Orthorhombic RuCo2Pt2Al5 from first principles

This crystal was derived from RuCo2Ni2Al5 (Amm2; itself made from NiAl by substitution) by replacing Ni by Pt.

How was it computed?
Structure relaxed by r2SCAN in our DFT code. Also run on that structure: the hybrid HSE06 (our DFT code). Relaxed separately: the machine-learned potential PET-OMat-S.

Computing times, on virtual CPUs of a shared AMD EPYC server
Method | k-points | One run
r2SCAN (our DFT code) | 12×8×8 | 3.5 min on 1 CPU
r2SCAN (GPAW) | 12×8×8 | not given
r2SCAN+rVV10 (our DFT code) | 12×8×8 | 2.2 min on 1 CPU
HSE06 (our DFT code) | 11×8×8 | 97 s on 12 CPUs
PET-OMat-S | n/a | under 1 s on 1 CPU
PBEsol+DMFT (w2dynamics) | 12×8×8 | not given
One run is the wall time to compute the 10-atom cell from scratch, at fixed geometry with those k-points, plus any analysis of its bands, orbitals and charges, which differs between methods. DMFT's k-points and times are for primitive cells, which can have fewer atoms, and one run covers its bands and all the iterations of its loop.

The properties listed below are for a state with no moment on Co. HSE06 tends to make a metal's bands too wide and its moments too large, so a GGA is often nearer to measurement. The density of states is a broadened average over interpolated bands, and can be 20% or more from the value at the Fermi level itself.

What does the calculation predict?
Method | Formation energy (eV/atom) | Volume per atom (Å³) | Bulk modulus (GPa) | Density of states within 0.4 eV of E_F (states/eV per atom)
r2SCAN | −0.773 | 12.92 | n/a | 0.34
HSE06 | n/a | n/a | n/a | 0.21
PET-OMat-S | −0.763 | 13.27 | 182 | n/a

It has no band gap in r2SCAN. It has none in HSE06 either. Dynamical mean-field theory (PBEsol+DMFT in w2dynamics; U = 7.3 eV and J = 0.88 eV on Co d; U = 4.7 eV and J = 0.62 eV on Ru d) describes the paramagnet at 600 K. Such results depend on U and J. The paramagnet is a Fermi liquid. It has a mass enhancement of 1.3 and no large unscreened d moment.

What is known of its stability?
At 0 K, PET-OMat-S finds no imaginary vibration in a supercell of 80 atoms.

Where are the atoms?
The crystal is orthorhombic (Amm2). Its primitive cell in JSON:
{"lattice_angstrom": [[-3.1316, 0.0, 0.0], [0.0, 4.0609, 0.0], [0.0, -2.0305, -10.1603]], "species": ["Al", "Al", "Al", "Al", "Al", "Co", "Co", "Pt", "Pt", "Ru"], "fractional": [[0.5, 0.8936, 0.7873], [0.5, 0.3034, 0.6068], [0.5, 0.7083, 0.4165], [0.5, 0.1041, 0.2082], [0.5, 0.4918, 0.9836], [0.0, 0.3991, 0.7983], [0.0, 0.8034, 0.6067], [0.0, 0.9969, 0.9938], [0.0, 0.5972, 0.1944], [0.0, 0.2022, 0.4044]]}